Relaxed structures: Be12Co

Biaxial strain was applied to Be12Co in the (001) plane. Positive strain is tensile. The atoms and the rest of the lattice relaxed, so that the only stress is the imposed one.

Be12Co (I4/mmm), -0.5% biaxial strain in the (001) plane, relaxed in PBEsol (VASP):
{"group": "I4/mmm", "cell": {"a": 7.092, "c": 4.073}, "sites": [["Be", "8f", 0.25, 0.25, 0.25], ["Be", "8i", 0, 0.3443, 0], ["Be", "8j", 0, 0.2131, 0.5], ["Co", "2a", 0, 0, 0]]}

Be12Co (I4/mmm), -1% biaxial strain in the (001) plane, relaxed in PBEsol (VASP):
{"group": "I4/mmm", "cell": {"a": 7.057, "c": 4.077}, "sites": [["Be", "8f", 0.25, 0.25, 0.25], ["Be", "8i", 0, 0.3442, 0], ["Be", "8j", 0, 0.2134, 0.5], ["Co", "2a", 0, 0, 0]]}

Be12Co (I4/mmm), -1.5% biaxial strain in the (001) plane, relaxed in PBEsol (VASP):
{"group": "I4/mmm", "cell": {"a": 7.021, "c": 4.081}, "sites": [["Be", "8f", 0.25, 0.25, 0.25], ["Be", "8i", 0, 0.3441, 0], ["Be", "8j", 0, 0.2136, 0.5], ["Co", "2a", 0, 0, 0]]}

Be12Co (I4/mmm), -1.5% biaxial strain in the (001) plane, other dimensions held, relaxed in PBEsol (VASP):
{"group": "I4/mmm", "cell": {"a": 7.021, "c": 4.069}, "sites": [["Be", "8f", 0.25, 0.25, 0.25], ["Be", "8i", 0, 0.3442, 0], ["Be", "8j", 0, 0.2135, 0.5], ["Co", "2a", 0, 0, 0]]}
